Relaxed structures: Pb3SnS2Se2

A uniaxial stress strained Pb3SnS2Se2 along [100]. Positive strain is tensile. Indices refer to the conventional cell of the ordered crystal (Pmm2). The atoms and the rest of the lattice relaxed, so that the only stress is the imposed one.

Pb3SnS2Se2 (Pmm2), relaxed in HSE06 (VASP):
{"group": "Pmm2", "cell": {"a": 4.25, "b": 6.049, "c": 8.598}, "sites": [["Pb", "1a", 0, 0, 0.9958], ["Pb", "1d", 0.5, 0.5, 0.2552], ["Pb", "1d", 0.5, 0.5, 0.7366], ["S", "1b", 0, 0.5, 0.4995], ["S", "1c", 0.5, 0, 0.2717], ["Se", "1b", 0, 0.5, 0.0029], ["Se", "1c", 0.5, 0, 0.7554], ["Sn", "1a", 0, 0, 0.4831]]}

Pb3SnS2Se2 (Pmm2), relaxed in PBEsol (VASP):
{"group": "Pmm2", "cell": {"a": 4.203, "b": 5.993, "c": 8.432}, "sites": [["Pb", "1a", 0, 0, 0.005], ["Pb", "1d", 0.5, 0.5, 0.2566], ["Pb", "1d", 0.5, 0.5, 0.7387], ["S", "1b", 0, 0.5, 0.4992], ["S", "1c", 0.5, 0, 0.2625], ["Se", "1b", 0, 0.5, 0.0009], ["Se", "1c", 0.5, 0, 0.7473], ["Sn", "1a", 0, 0, 0.4898]]}

Pb3SnS2Se2 (Pmm2), relaxed in SOGGA (VASP):
{"group": "Pmm2", "cell": {"a": 4.179, "b": 5.959, "c": 8.384}, "sites": [["Pb", "1a", 0, 0, 0.007], ["Pb", "1d", 0.5, 0.5, 0.2568], ["Pb", "1d", 0.5, 0.5, 0.7388], ["S", "1b", 0, 0.5, 0.4988], ["S", "1c", 0.5, 0, 0.2614], ["Se", "1b", 0, 0.5, 0.0001], ["Se", "1c", 0.5, 0, 0.746], ["Sn", "1a", 0, 0, 0.4912]]}

Pb3SnS2Se2 (Pmm2), +0.5% uniaxial strain along [100], relaxed in HSE06 (VASP):
{"group": "Pmm2", "cell": {"a": 4.273, "b": 6.047, "c": 8.567}, "sites": [["Pb", "1a", 0, 0, 0.9961], ["Pb", "1d", 0.5, 0.5, 0.2553], ["Pb", "1d", 0.5, 0.5, 0.7368], ["S", "1b", 0, 0.5, 0.4993], ["S", "1c", 0.5, 0, 0.2714], ["Se", "1b", 0, 0.5, 0.0026], ["Se", "1c", 0.5, 0, 0.7552], ["Sn", "1a", 0, 0, 0.4832]]}

Pb3SnS2Se2 (Pmm2), +0.5% uniaxial strain along [100], relaxed in PBEsol (VASP):
{"group": "Pmm2", "cell": {"a": 4.225, "b": 5.992, "c": 8.405}, "sites": [["Pb", "1a", 0, 0, 0.0051], ["Pb", "1d", 0.5, 0.5, 0.2566], ["Pb", "1d", 0.5, 0.5, 0.7388], ["S", "1b", 0, 0.5, 0.4992], ["S", "1c", 0.5, 0, 0.2624], ["Se", "1b", 0, 0.5, 0.0009], ["Se", "1c", 0.5, 0, 0.7472], ["Sn", "1a", 0, 0, 0.4899]]}

Pb3SnS2Se2 (Pmm2), +0.5% uniaxial strain along [100], relaxed in r2SCAN (VASP):
{"group": "Pmm2", "cell": {"a": 4.274, "b": 6.07, "c": 8.575}, "sites": [["Pb", "1a", 0, 0, 0.996], ["Pb", "1d", 0.5, 0.5, 0.2544], ["Pb", "1d", 0.5, 0.5, 0.736], ["S", "1b", 0, 0.5, 0.4993], ["S", "1c", 0.5, 0, 0.2726], ["Se", "1b", 0, 0.5, 0.0024], ["Se", "1c", 0.5, 0, 0.7564], ["Sn", "1a", 0, 0, 0.4829]]}

Pb3SnS2Se2 (Pmm2), +0.5% uniaxial strain along [100], relaxed in SOGGA (VASP):
{"group": "Pmm2", "cell": {"a": 4.2, "b": 5.958, "c": 8.356}, "sites": [["Pb", "1a", 0, 0, 0.0069], ["Pb", "1d", 0.5, 0.5, 0.2567], ["Pb", "1d", 0.5, 0.5, 0.7387], ["S", "1b", 0, 0.5, 0.4988], ["S", "1c", 0.5, 0, 0.2615], ["Se", "1b", 0, 0.5, 0.0001], ["Se", "1c", 0.5, 0, 0.7462], ["Sn", "1a", 0, 0, 0.4911]]}

Pb3SnS2Se2 (Pmm2), +1% uniaxial strain along [100], relaxed in HSE06 (VASP):
{"group": "Pmm2", "cell": {"a": 4.295, "b": 6.046, "c": 8.544}, "sites": [["Pb", "1a", 0, 0, 0.9962], ["Pb", "1d", 0.5, 0.5, 0.2555], ["Pb", "1d", 0.5, 0.5, 0.737], ["S", "1b", 0, 0.5, 0.4992], ["S", "1c", 0.5, 0, 0.2713], ["Se", "1b", 0, 0.5, 0.0025], ["Se", "1c", 0.5, 0, 0.7552], ["Sn", "1a", 0, 0, 0.4833]]}

Pb3SnS2Se2 (Pmm2), +1% uniaxial strain along [100], relaxed in PBEsol (VASP) (doubtful: the cells may differ in a second way, such as a distortion that only some of them made, so their differences needn't come from the stated change):
{"group": "Pmm2", "cell": {"a": 4.246, "b": 5.992, "c": 8.363}, "sites": [["Pb", "1a", 0, 0, 0.0072], ["Pb", "1d", 0.5, 0.5, 0.2589], ["Pb", "1d", 0.5, 0.5, 0.741], ["S", "1b", 0, 0.5, 0.4988], ["S", "1c", 0.5, 0, 0.2585], ["Se", "1b", 0, 0.5, 0.0004], ["Se", "1c", 0.5, 0, 0.7439], ["Sn", "1a", 0, 0, 0.4914]]}

Pb3SnS2Se2 (Pmm2), +1% uniaxial strain along [100], relaxed in r2SCAN (VASP):
{"group": "Pmm2", "cell": {"a": 4.295, "b": 6.068, "c": 8.545}, "sites": [["Pb", "1a", 0, 0, 0.9967], ["Pb", "1d", 0.5, 0.5, 0.2547], ["Pb", "1d", 0.5, 0.5, 0.7363], ["S", "1b", 0, 0.5, 0.4991], ["S", "1c", 0.5, 0, 0.2719], ["Se", "1b", 0, 0.5, 0.0021], ["Se", "1c", 0.5, 0, 0.7557], ["Sn", "1a", 0, 0, 0.4834]]}

Pb3SnS2Se2 (Pmm2), +1% uniaxial strain along [100], relaxed in SOGGA (VASP) (doubtful: the cells may differ in a second way, such as a distortion that only some of them made, so their differences needn't come from the stated change):
{"group": "Pmm2", "cell": {"a": 4.221, "b": 5.958, "c": 8.322}, "sites": [["Pb", "1a", 0, 0, 0.0082], ["Pb", "1d", 0.5, 0.5, 0.2584], ["Pb", "1d", 0.5, 0.5, 0.7404], ["S", "1b", 0, 0.5, 0.4986], ["S", "1c", 0.5, 0, 0.2589], ["Se", "1b", 0, 0.5, 0.9998], ["Se", "1c", 0.5, 0, 0.7438], ["Sn", "1a", 0, 0, 0.492]]}

Pb3SnS2Se2 (Pmm2), +1.5% uniaxial strain along [100], relaxed in HSE06 (VASP):
{"group": "Pmm2", "cell": {"a": 4.316, "b": 6.043, "c": 8.516}, "sites": [["Pb", "1a", 0, 0, 0.9966], ["Pb", "1d", 0.5, 0.5, 0.2556], ["Pb", "1d", 0.5, 0.5, 0.7372], ["S", "1b", 0, 0.5, 0.499], ["S", "1c", 0.5, 0, 0.2709], ["Se", "1b", 0, 0.5, 0.0022], ["Se", "1c", 0.5, 0, 0.7549], ["Sn", "1a", 0, 0, 0.4835]]}

Pb3SnS2Se2 (Pmm2), +1.5% uniaxial strain along [100], relaxed in PBEsol (VASP) (doubtful: the cells may differ in a second way, such as a distortion that only some of them made, so their differences needn't come from the stated change):
{"group": "Pmm2", "cell": {"a": 4.267, "b": 5.99, "c": 8.343}, "sites": [["Pb", "1a", 0, 0, 0.0072], ["Pb", "1d", 0.5, 0.5, 0.2584], ["Pb", "1d", 0.5, 0.5, 0.7405], ["S", "1b", 0, 0.5, 0.4987], ["S", "1c", 0.5, 0, 0.259], ["Se", "1b", 0, 0.5, 0.0003], ["Se", "1c", 0.5, 0, 0.7445], ["Sn", "1a", 0, 0, 0.4914]]}

Pb3SnS2Se2 (Pmm2), +1.5% uniaxial strain along [100], relaxed in r2SCAN (VASP):
{"group": "Pmm2", "cell": {"a": 4.317, "b": 6.066, "c": 8.521}, "sites": [["Pb", "1a", 0, 0, 0.9964], ["Pb", "1d", 0.5, 0.5, 0.2545], ["Pb", "1d", 0.5, 0.5, 0.7362], ["S", "1b", 0, 0.5, 0.499], ["S", "1c", 0.5, 0, 0.2723], ["Se", "1b", 0, 0.5, 0.0021], ["Se", "1c", 0.5, 0, 0.7563], ["Sn", "1a", 0, 0, 0.4831]]}

Pb3SnS2Se2 (Pmm2), +1.5% uniaxial strain along [100], relaxed in SOGGA (VASP) (doubtful: the cells may differ in a second way, such as a distortion that only some of them made, so their differences needn't come from the stated change):
{"group": "Pmm2", "cell": {"a": 4.242, "b": 5.957, "c": 8.291}, "sites": [["Pb", "1a", 0, 0, 0.0076], ["Pb", "1d", 0.5, 0.5, 0.2584], ["Pb", "1d", 0.5, 0.5, 0.7403], ["S", "1b", 0, 0.5, 0.4987], ["S", "1c", 0.5, 0, 0.2592], ["Se", "1b", 0, 0.5, 0.0001], ["Se", "1c", 0.5, 0, 0.7443], ["Sn", "1a", 0, 0, 0.4915]]}

Pb3SnS2Se2 (Pmm2), +1.5% uniaxial strain along [100], other dimensions held, relaxed in HSE06 (VASP):
{"group": "Pmm2", "cell": {"a": 4.316, "b": 6.048, "c": 8.597}, "sites": [["Pb", "1a", 0, 0, 0.9943], ["Pb", "1d", 0.5, 0.5, 0.2541], ["Pb", "1d", 0.5, 0.5, 0.7352], ["S", "1b", 0, 0.5, 0.5001], ["S", "1c", 0.5, 0, 0.2737], ["Se", "1b", 0, 0.5, 0.0037], ["Se", "1c", 0.5, 0, 0.7572], ["Sn", "1a", 0, 0, 0.4819]]}

Pb3SnS2Se2 (Pmm2), +1.5% uniaxial strain along [100], other dimensions held, relaxed in PBEsol (VASP):
{"group": "Pmm2", "cell": {"a": 4.267, "b": 5.993, "c": 8.431}, "sites": [["Pb", "1a", 0, 0, 0.0038], ["Pb", "1d", 0.5, 0.5, 0.2567], ["Pb", "1d", 0.5, 0.5, 0.7386], ["S", "1b", 0, 0.5, 0.4994], ["S", "1c", 0.5, 0, 0.2634], ["Se", "1b", 0, 0.5, 0.0013], ["Se", "1c", 0.5, 0, 0.7481], ["Sn", "1a", 0, 0, 0.4888]]}

Pb3SnS2Se2 (Pmm2), +1.5% uniaxial strain along [100], other dimensions held, relaxed in r2SCAN (VASP):
{"group": "Pmm2", "cell": {"a": 4.317, "b": 6.072, "c": 8.601}, "sites": [["Pb", "1a", 0, 0, 0.9946], ["Pb", "1d", 0.5, 0.5, 0.2532], ["Pb", "1d", 0.5, 0.5, 0.7344], ["S", "1b", 0, 0.5, 0.4995], ["S", "1c", 0.5, 0, 0.2749], ["Se", "1b", 0, 0.5, 0.003], ["Se", "1c", 0.5, 0, 0.7585], ["Sn", "1a", 0, 0, 0.4819]]}

Pb3SnS2Se2 (Pmm2), +1.5% uniaxial strain along [100], other dimensions held, relaxed in SOGGA (VASP):
{"group": "Pmm2", "cell": {"a": 4.242, "b": 5.958, "c": 8.383}, "sites": [["Pb", "1a", 0, 0, 0.0057], ["Pb", "1d", 0.5, 0.5, 0.2566], ["Pb", "1d", 0.5, 0.5, 0.7384], ["S", "1b", 0, 0.5, 0.4989], ["S", "1c", 0.5, 0, 0.2627], ["Se", "1b", 0, 0.5, 0.0004], ["Se", "1c", 0.5, 0, 0.7473], ["Sn", "1a", 0, 0, 0.4902]]}
